Crystal record: Cu2STe (P3m1)

This crystal was built from Zn2STe (P3m1; itself made from ZnS by substitution) by replacing Zn by Cu.

Method
The geometry is from r2SCAN (VASP, 500 eV cutoff) under symmetry constraints. Values from PBEsol (VASP) and the machine-learned potential PET-OMAD-S follow a separate relaxation.

Computing times, on virtual CPUs of a shared server
Method | k-points | One run
r2SCAN (VASP) | 10×10×3 | not given
r2SCAN (GPAW) | 10×10×3 | 7.2 min on 8 CPUs
PBEsol (VASP) | 10×10×3 | not given
PET-OMAD-S | n/a | under 1 s on 1 CPU
One run is the wall time to compute the 8-atom cell from scratch, at fixed geometry with those k-points, plus any analysis of its bands, orbitals and charges, which differs between methods.

The density of states is a broadened average over interpolated bands, and can be 20% or more from the value at the Fermi level itself. The formation energy's elemental references include the S8 molecule.

Structure
{"space_group": "P3m1 (No. 156)", "abc_angstrom": [3.789, 3.789, 13.289], "angles": [90, 90, 120], "sites": [["S", "1a", 0, 0, 0.0749], ["S", "1b", 0.3333, 0.6667, 0.2961], ["Cu", "1a", 0, 0, 0.2479], ["Cu", "1c", 0.6667, 0.3333, 0.7447], ["Cu", "1b", 0.3333, 0.6667, 0.4602], ["Cu", "1b", 0.3333, 0.6667, 0.0316], ["Te", "1c", 0.6667, 0.3333, 0.5575], ["Te", "1b", 0.3333, 0.6667, 0.8372]]}

Properties
Method | Formation energy (eV/atom) | Volume per atom (Å³) | Bulk modulus (GPa) | Density of states at E_F (states/eV per atom)
r2SCAN | −0.147 | 20.65 | n/a | 0.72
PBEsol | −0.083 | 20.10 | n/a | 0.69
PET-OMAD-S | −0.076 | 20.19 | 75 | n/a

It has no band gap in r2SCAN, and the states at the Fermi level are mainly Cu d and S p.

Stability
At 0 K, PET-OMAD-S finds no imaginary vibration in a supercell of 32 atoms.